Triclinic Sn2SiGeS4Se4 from first principles

This crystal was modelled from SnGeS2Se2 (C2/m; itself made from SnSe2 by substitution) by replacing 50% of the Ge by Si in an ordered pattern.

We optimised the atoms and lattice with plane-wave HSE06+D3 in VASP, keeping the symmetry. We then ran r2SCAN+rVV10 (VASP) on the result. For comparison we relaxed it with r2SCAN+D3(BJ) (VASP).

Computing times, on virtual CPUs of a shared Intel Xeon server
Method | k-points | One run
HSE06+D3 (VASP) | 2×2×2 | 5.3 min on 12 CPUs
r2SCAN+D3(BJ) (VASP) | 6×6×6 | 3.5 min on 16 CPUs
r2SCAN+rVV10 (VASP) | 6×6×6 | 5.6 min on 4 CPUs
MS1 (VASP) | 6×6×6 | 6 min on 12 CPUs
HSE12 (VASP) | 2×2×2 | 6 min on 8 CPUs
One run is the wall time to compute the 12-atom cell from scratch, at fixed geometry with those k-points, plus any analysis of its bands, orbitals and charges, which differs between methods. Semilocal runs correct the energies, forces and stresses of HSE06+D3 (VASP) and HSE12 (VASP) for a coarse k-mesh, and a single run's time leaves them out.

The formation energy's elemental references include the S8 molecule. HSE06+D3 (VASP): In tests on layered crystals, this functional mostly had a layer's own lattice within 1%, but put the layers 2 to 3% too far apart. The HSE06+D3 k-mesh is coarse, which can put its gap about 0.05 eV off.

Property | Method and value
Band gap (eV) | HSE06+D3 gives 0.82, r2SCAN+D3(BJ) gives 0.33, r2SCAN+rVV10 gives 0.35
Formation energy (eV/atom) | r2SCAN+D3(BJ) gives −0.398
Volume per atom (Å³) | HSE06+D3 gives 23.29, r2SCAN+D3(BJ) gives 22.98
Harmonic-mean electron mass (m_e) | r2SCAN+D3(BJ) gives 0.499
Harmonic-mean hole mass (m_e) | r2SCAN+D3(BJ) gives 0.45

In HSE06+D3 the gap is indirect; the valence edge is mainly Se p. Rev-vdW-DF2 in the program VASP disagrees on the band gap, giving 0.00 eV. Local-orbital LDA in the program SIESTA disagrees on the band gap, giving 0.04 eV.

The crystal is triclinic, P-1 (No. 2), with a = 7.125 Å, b = 7.144 Å, c = 7.169 Å, α = 119.9°, β = 102.6°, γ = 104.6°. Its sites are S 2i (0.787, 0.086, 0.252), 2i (0.213, 0.441, 0.748); Si 1g (0, 1/2, 1/2); Ge 1b (0, 0, 1/2); Se 2i (0.751, 0.037, 0.699), 2i (0.247, 0.461, 0.299); Sn 1a (0, 0, 0), 1c (0, 1/2, 0).